Relaxed structures: TiCoCu2

Films of TiCoCu2 with (110) faces were cut to different thicknesses. Each has the bulk's composition, and bare surfaces. Indices refer to the conventional cell of the ordered crystal (Pmmm). On the tetragonal axes of the simpler crystal in which Ti and Co aren't told apart, (110) is of the type {101}. The in-plane lattice was held at the bulk's, and all atoms relaxed.

The (110) surface of TiCoCu2 (Pmmm), 4.3 Å film, spin-polarized, relaxed in PBE (Quantum ESPRESSO) (doubtful):
8
Lattice="4.9057 0 0 0 4.7019 0 0 0 15.1665" pbc="T T F"
Ti 0 1.012 6.457
Cu 1.247 3.317 6.475
Cu 3.658 3.317 6.475
Co 2.453 0.945 6.69
Co 2.453 4.193 8.477
Cu 1.247 1.821 8.691
Cu 3.658 1.821 8.691
Ti 0 4.126 8.709

The (110) surface of TiCoCu2 (Pmmm), 6.5 Å film, spin-polarized, relaxed in PBE (Quantum ESPRESSO):
12
Lattice="4.9057 0 0 0 4.7019 0 0 0 17.3331" pbc="T T F"
Ti 0 1.011 6.385
Cu 1.263 3.304 6.518
Cu 3.643 3.304 6.518
Co 2.453 0.886 6.685
Cu 1.247 1.858 8.667
Cu 3.659 1.858 8.667
Ti 0 4.209 8.667
Co 2.453 4.209 8.667
Co 2.453 2.83 10.648
Cu 1.263 0.412 10.815
Cu 3.643 0.412 10.815
Ti 0 2.705 10.948

The (110) surface of TiCoCu2 (Pmmm), 8.7 Å film, spin-polarized, relaxed in PBE (Quantum ESPRESSO) (doubtful):
16
Lattice="4.9057 0 0 0 4.7019 0 0 0 19.4996" pbc="T T F"
Ti 0 1.029 6.334
Cu 1.269 3.3 6.5
Cu 3.637 3.3 6.5
Co 2.453 0.885 6.732
Ti 0 4.248 8.568
Cu 1.252 1.891 8.69
Cu 3.654 1.891 8.69
Co 2.453 4.201 8.701
Cu 1.252 0.403 10.81
Cu 3.654 0.403 10.81
Co 2.453 2.795 10.798
Ti 0 2.748 10.932
Co 2.453 1.409 12.768
Cu 1.269 3.696 13
Cu 3.637 3.696 13
Ti 0 1.265 13.166
